Relaxed structures: Y2NbIr4Si3

In Y2NbIr4Si3, one Si atom in 12 (5-fold site) was replaced by Al, Ga or As. All runs used one cell of 40 atoms, in which the atoms and the lattice relaxed.

Y2NbIr4Si3 (P-4m2), relaxed in r2SCAN:
{"group": "P-4m2", "cell": {"a": 4.087, "c": 10.365}, "sites": [["Ir", "1c", 0.5, 0.5, 0.5], ["Ir", "1d", 0, 0, 0.5], ["Ir", "2g", 0, 0.5, 0.8557], ["Nb", "1a", 0, 0, 0], ["Si", "1b", 0.5, 0.5, 0], ["Si", "2g", 0, 0.5, 0.6254], ["Y", "2g", 0, 0.5, 0.2628]]}

Y2NbIr4Si3 (P-4m2), relaxed in PBEsol:
{"group": "P-4m2", "cell": {"a": 4.059, "c": 10.343}, "sites": [["Ir", "1c", 0.5, 0.5, 0.5], ["Ir", "1d", 0, 0, 0.5], ["Ir", "2g", 0, 0.5, 0.8557], ["Nb", "1a", 0, 0, 0], ["Si", "1b", 0.5, 0.5, 0], ["Si", "2g", 0, 0.5, 0.6261], ["Y", "2g", 0, 0.5, 0.2629]]}

Y2NbIr4Si3 (P-4m2), relaxed in HSE06:
{"group": "P-4m2", "cell": {"a": 4.078, "c": 10.306}, "sites": [["Ir", "1c", 0.5, 0.5, 0.5], ["Ir", "1d", 0, 0, 0.5], ["Ir", "2g", 0, 0.5, 0.8563], ["Nb", "1a", 0, 0, 0], ["Si", "1b", 0.5, 0.5, 0], ["Si", "2g", 0, 0.5, 0.6252], ["Y", "2g", 0, 0.5, 0.2618]]}

Al substituting for Si (5-fold site) in Y2NbIr4Si3 (P-4m2), 1 in 12, relaxed in r2SCAN:
40
Lattice="0 8.2 0 -8.1926 0 0 4.0963 4.1 10.3633" pbc="T T T"
Nb -4.096 0.023 0.02
Si -6.149 2.05 -0.001
Si -2.043 2.05 -0.001
Nb -4.096 4.077 0.02
Si -6.154 6.15 0.021
Si -2.039 6.15 0.021
Ir -6.155 4.093 1.498
Ir -2.038 4.093 1.498
Ir -6.155 8.207 1.498
Ir -2.038 8.207 1.498
Y -4.096 2.05 2.734
Y -4.096 6.15 2.718
Y 0 6.15 2.715
Y 0 2.05 2.751
Si -6.135 4.101 3.888
Si -2.058 4.101 3.888
Si -6.135 8.199 3.888
Si -2.058 8.199 3.888
Ir 0 4.133 5.134
Ir 0 8.167 5.134
Ir -6.114 2.05 5.151
Ir -2.079 2.05 5.151
Ir -4.096 4.107 5.187
Ir -6.138 6.15 5.174
Ir -2.055 6.15 5.174
Ir -4.096 8.193 5.187
Si -4.096 6.15 6.473
Si 0 6.15 6.457
Si -4.096 10.25 6.472
Al 0 10.25 6.486
Y -2.052 4.114 7.64
Y 2.052 4.114 7.64
Y -2.052 8.186 7.64
Y 2.052 8.186 7.64
Ir 0 6.15 8.849
Ir -4.096 6.15 8.864
Ir -4.096 10.25 8.865
Ir 0 10.25 8.967
Nb -4.096 4.102 10.355
Nb -4.096 8.198 10.355

Al substituting for Si (5-fold site) in Y2NbIr4Si3 (P-4m2), 1 in 12, relaxed in PBEsol:
40
Lattice="0 8.1427 0 -8.1377 0 0 4.0689 4.0714 10.3403" pbc="T T T"
Nb -4.069 0.025 0.02
Si -6.108 2.036 -0.001
Si -2.03 2.036 -0.001
Nb -4.069 4.046 0.02
Si -6.114 6.107 0.021
Si -2.024 6.107 0.021
Ir -6.113 4.065 1.495
Ir -2.024 4.065 1.495
Ir -6.113 8.149 1.495
Ir -2.024 8.149 1.495
Y -4.069 2.036 2.728
Y 0 2.036 2.742
Y -4.069 6.107 2.709
Y 0 6.107 2.71
Si -6.093 4.073 3.871
Si -2.044 4.073 3.871
Si -6.093 8.141 3.871
Si -2.044 8.141 3.871
Ir -6.075 2.036 5.138
Ir -2.062 2.036 5.138
Ir 0 4.101 5.122
Ir 0 8.113 5.122
Ir -4.069 4.078 5.175
Ir -6.097 6.107 5.163
Ir -2.041 6.107 5.163
Ir -4.069 8.136 5.175
Si 0 6.107 6.449
Si -4.069 6.107 6.466
Si -4.069 10.178 6.463
Al 0 10.178 6.487
Y -2.04 4.087 7.625
Y 2.04 4.087 7.625
Y -2.04 8.127 7.625
Y 2.04 8.127 7.625
Ir -4.069 6.107 8.845
Ir 0 6.107 8.827
Ir -4.069 10.178 8.844
Ir 0 10.178 8.948
Nb -4.069 4.073 10.333
Nb -4.069 8.141 10.333

Al substituting for Si (5-fold site) in Y2NbIr4Si3 (P-4m2), 1 in 12, relaxed in HSE06:
40
Lattice="0 8.1906 0 -8.1717 0 0 4.0859 4.0953 10.2985" pbc="T T T"
Nb -4.086 0.021 0.02
Nb -4.086 4.075 0.02
Si -6.139 6.143 0.026
Si -2.032 6.143 0.026
Ir -6.141 4.086 1.482
Ir -2.031 4.086 1.482
Ir -6.141 8.2 1.482
Ir -2.031 8.2 1.482
Y -4.086 2.048 2.704
Y 0 2.048 2.716
Y -4.086 6.143 2.684
Y 0 6.143 2.683
Si -6.117 4.096 3.867
Si -2.055 4.096 3.867
Si -6.117 8.19 3.867
Si -2.055 8.19 3.867
Ir -6.099 2.048 5.119
Ir -2.073 2.048 5.119
Ir 0 4.128 5.099
Ir -6.122 6.143 5.141
Ir -2.05 6.143 5.141
Ir 0 8.158 5.099
Ir -4.086 4.102 5.156
Ir -4.086 8.183 5.156
Si -4.086 6.143 6.431
Si 0 6.143 6.411
Si -4.086 10.238 6.43
Al 0 10.238 6.446
Y -2.047 4.11 7.605
Y 2.047 4.11 7.605
Y -2.047 8.176 7.605
Y 2.047 8.176 7.605
Ir -4.086 6.143 8.816
Ir 0 6.143 8.801
Ir -4.086 10.238 8.818
Ir 0 10.238 8.921
Nb -4.086 4.097 10.289
Si -2.047 6.143 10.297
Si 2.047 6.143 10.297
Nb -4.086 8.189 10.289

Ga substituting for Si (5-fold site) in Y2NbIr4Si3 (P-4m2), 1 in 12, relaxed in r2SCAN:
40
Lattice="0 8.1992 0 -8.1822 0 0 4.0911 4.0996 10.3768" pbc="T T T"
Nb -4.091 0.03 0.033
Si -6.143 2.05 -0.001
Si -2.039 2.05 -0.001
Nb -4.091 4.07 0.033
Si -6.15 6.149 0.025
Si -2.032 6.149 0.025
Ir -6.153 4.094 1.501
Ir -2.03 4.094 1.501
Ir -6.153 8.205 1.501
Ir -2.03 8.205 1.501
Y -4.091 2.05 2.747
Y 0 2.05 2.743
Y -4.091 6.149 2.717
Y 0 6.149 2.719
Si -6.129 4.098 3.892
Si -2.053 4.098 3.892
Si -6.129 8.201 3.892
Si -2.053 8.201 3.892
Ir 0 4.132 5.139
Ir 0 8.167 5.139
Ir -6.108 2.05 5.156
Ir -2.074 2.05 5.156
Ir -4.091 4.107 5.19
Ir -6.13 6.149 5.175
Ir -2.052 6.149 5.175
Ir -4.091 8.192 5.19
Si -4.091 6.149 6.476
Si 0 6.149 6.462
Si -4.091 10.249 6.473
Ga 0 10.249 6.552
Y -2.043 4.117 7.64
Y 2.043 4.117 7.64
Y -2.043 8.182 7.64
Y 2.043 8.182 7.64
Ir -4.091 6.149 8.866
Ir 0 6.149 8.856
Ir -4.091 10.249 8.87
Ir 0 10.249 9.018
Nb -4.091 4.101 10.358
Nb -4.091 8.197 10.358

Ga substituting for Si (5-fold site) in Y2NbIr4Si3 (P-4m2), 1 in 12, relaxed in PBEsol:
40
Lattice="0 8.1401 0 -8.128 0 0 4.064 4.0701 10.3564" pbc="T T T"
Nb -4.064 0.034 0.033
Nb -4.064 4.036 0.033
Si -6.111 6.105 0.03
Si -2.017 6.105 0.03
Ir -6.112 4.061 1.499
Ir -2.016 4.061 1.499
Ir -6.112 8.149 1.499
Ir -2.016 8.149 1.499
Y -4.064 2.035 2.743
Y 0 2.035 2.737
Y -4.064 6.105 2.708
Y 0 6.105 2.715
Si -6.088 4.069 3.876
Si -2.04 4.069 3.876
Si -6.088 8.141 3.876
Si -2.04 8.141 3.876
Ir -6.072 2.035 5.146
Ir -2.056 2.035 5.146
Ir 0 4.098 5.13
Ir 0 8.113 5.13
Ir -4.064 4.077 5.18
Ir -6.089 6.105 5.165
Ir -2.039 6.105 5.165
Ir -4.064 8.134 5.18
Si -4.064 6.105 6.471
Si 0 6.105 6.454
Si -4.064 10.175 6.467
Ga 0 10.175 6.554
Y -2.031 4.086 7.626
Y 2.031 4.086 7.626
Y -2.031 8.124 7.626
Y 2.031 8.124 7.626
Ir -4.064 6.105 8.847
Ir 0 6.105 8.834
Ir -4.064 10.175 8.851
Ir 0 10.175 9.003
Nb -4.064 4.072 10.338
Nb -4.064 8.139 10.338
Si -2.039 6.105 10.35
Si 2.039 6.105 10.35

Ga substituting for Si (5-fold site) in Y2NbIr4Si3 (P-4m2), 1 in 12, relaxed in HSE06:
40
Lattice="0 8.1941 0 -8.1612 0 0 4.0806 4.0971 10.3159" pbc="T T T"
Nb -4.081 0.026 0.034
Si -6.127 2.049 0.003
Si -2.034 2.049 0.003
Nb -4.081 4.071 0.034
Si -6.137 6.146 0.029
Si -2.025 6.146 0.029
Ir -6.14 4.092 1.487
Ir -2.022 4.092 1.487
Ir -6.14 8.2 1.487
Ir -2.022 8.2 1.487
Y -4.081 2.049 2.717
Y 0 2.049 2.713
Y -4.081 6.146 2.686
Y 0 6.146 2.688
Si -6.111 4.095 3.872
Si -2.051 4.095 3.872
Si -6.111 8.197 3.872
Si -2.051 8.197 3.872
Ir -6.09 2.049 5.123
Ir -2.071 2.049 5.123
Ir 0 4.132 5.104
Ir -6.114 6.146 5.144
Ir -2.047 6.146 5.144
Ir 0 8.159 5.104
Ir -4.081 4.104 5.162
Ir -4.081 8.187 5.162
Si -4.081 6.146 6.435
Si 0 6.146 6.42
Si -4.081 10.243 6.434
Ga 0 10.243 6.51
Y -2.037 4.116 7.607
Y 2.037 4.116 7.607
Y -2.037 8.175 7.607
Y 2.037 8.175 7.607
Ir -4.081 6.146 8.82
Ir 0 6.146 8.812
Ir -4.081 10.243 8.825
Ir 0 10.243 8.976
Nb -4.081 4.099 10.294
Nb -4.081 8.192 10.294

As substituting for Si (5-fold site) in Y2NbIr4Si3 (P-4m2), 1 in 12, relaxed in r2SCAN:
40
Lattice="0 8.1859 0 -8.1523 0 0 4.0761 4.093 10.4173" pbc="T T T"
Nb -4.076 0.026 0.022
Nb -4.076 4.067 0.022
Si -6.122 6.139 0.013
Si -2.031 6.139 0.013
Ir -6.125 4.088 1.502
Ir -2.028 4.088 1.502
Ir -6.125 8.191 1.502
Ir -2.028 8.191 1.502
Y 0 2.046 2.728
Y -4.076 6.139 2.729
Y 0 6.139 2.73
Y -4.076 2.046 2.761
Si -6.113 4.088 3.891
Si -2.039 4.088 3.891
Si -6.113 8.191 3.891
Si -2.039 8.191 3.891
Ir -6.105 2.046 5.196
Ir -2.048 2.046 5.196
Ir -4.076 4.09 5.203
Ir 0 4.105 5.185
Ir -6.115 6.139 5.197
Ir -2.037 6.139 5.197
Ir -4.076 8.189 5.203
Ir 0 8.174 5.185
Si -4.076 6.139 6.493
Si 0 6.139 6.513
Si -4.076 10.232 6.527
As 0 10.232 6.617
Y -2.042 4.121 7.679
Y 2.042 4.121 7.679
Y -2.042 8.158 7.679
Y 2.042 8.158 7.679
Ir -4.076 6.139 8.886
Ir 0 6.139 8.904
Ir -4.076 10.232 8.917
Ir 0 10.232 9.014
Nb -4.076 4.097 10.399
Si -2.044 6.139 10.405
Si 2.044 6.139 10.405
Nb -4.076 8.181 10.399

As substituting for Si (5-fold site) in Y2NbIr4Si3 (P-4m2), 1 in 12, relaxed in PBEsol:
40
Lattice="0 8.1215 0 -8.1009 0 0 4.0504 4.0608 10.3973" pbc="T T T"
Nb -4.05 0.024 0.02
Nb -4.05 4.037 0.02
Si -6.084 6.091 0.012
Si -2.017 6.091 0.012
Ir -6.085 4.058 1.5
Ir -2.016 4.058 1.5
Ir -6.085 8.124 1.5
Ir -2.016 8.124 1.5
Y 0 2.03 2.726
Y -4.05 6.091 2.727
Y 0 6.091 2.726
Y -4.05 2.03 2.753
Si -6.074 4.056 3.876
Si -2.027 4.056 3.876
Si -6.074 8.126 3.876
Si -2.027 8.126 3.876
Ir -6.066 2.03 5.186
Ir -2.035 2.03 5.186
Ir -4.05 4.058 5.194
Ir 0 4.071 5.178
Ir -6.077 6.091 5.187
Ir -2.024 6.091 5.187
Ir -4.05 8.125 5.194
Ir 0 8.111 5.178
Si -4.05 6.091 6.49
Si 0 6.091 6.507
Si -4.05 10.152 6.522
As 0 10.152 6.601
Y -2.032 4.087 7.663
Y 2.032 4.087 7.663
Y -2.032 8.095 7.663
Y 2.032 8.095 7.663
Ir -4.05 6.091 8.87
Ir 0 6.091 8.886
Ir -4.05 10.152 8.9
Ir 0 10.152 8.99
Nb -4.05 4.065 10.382
Si -2.031 6.091 10.389
Si 2.031 6.091 10.389
Nb -4.05 8.117 10.382

As substituting for Si (5-fold site) in Y2NbIr4Si3 (P-4m2), 1 in 12, relaxed in HSE06:
40
Lattice="0 8.1503 0 -8.1314 0 0 4.0657 4.0752 10.3862" pbc="T T T"
Nb -4.066 0.021 0.022
Nb -4.066 4.054 0.022
Si -6.107 6.113 0.011
Si -2.024 6.113 0.011
Ir -6.107 4.075 1.491
Ir -2.024 4.075 1.491
Ir -6.107 8.151 1.491
Ir -2.024 8.151 1.491
Y -4.066 2.038 2.746
Y 0 2.038 2.713
Y -4.066 6.113 2.721
Y 0 6.113 2.716
Si -6.1 4.065 3.878
Si -2.031 4.065 3.878
Si -6.1 8.16 3.878
Si -2.031 8.16 3.878
Ir -6.09 2.038 5.183
Ir -2.042 2.038 5.183
Ir -4.066 4.071 5.187
Ir 0 4.083 5.178
Ir -6.101 6.113 5.18
Ir -2.031 6.113 5.18
Ir 0 8.142 5.178
Ir -4.066 8.155 5.187
Si -4.066 6.113 6.463
Si 0 6.113 6.49
Si -4.066 10.188 6.511
As 0 10.188 6.596
Y -2.039 4.104 7.659
Y 2.039 4.104 7.659
Y -2.039 8.122 7.659
Y 2.039 8.122 7.659
Ir -4.066 6.113 8.859
Ir 0 6.113 8.883
Ir -4.066 10.188 8.901
Ir 0 10.188 8.987
Nb -4.066 4.081 10.37
Si -2.037 6.113 10.381
Si 2.037 6.113 10.381
Nb -4.066 8.145 10.37
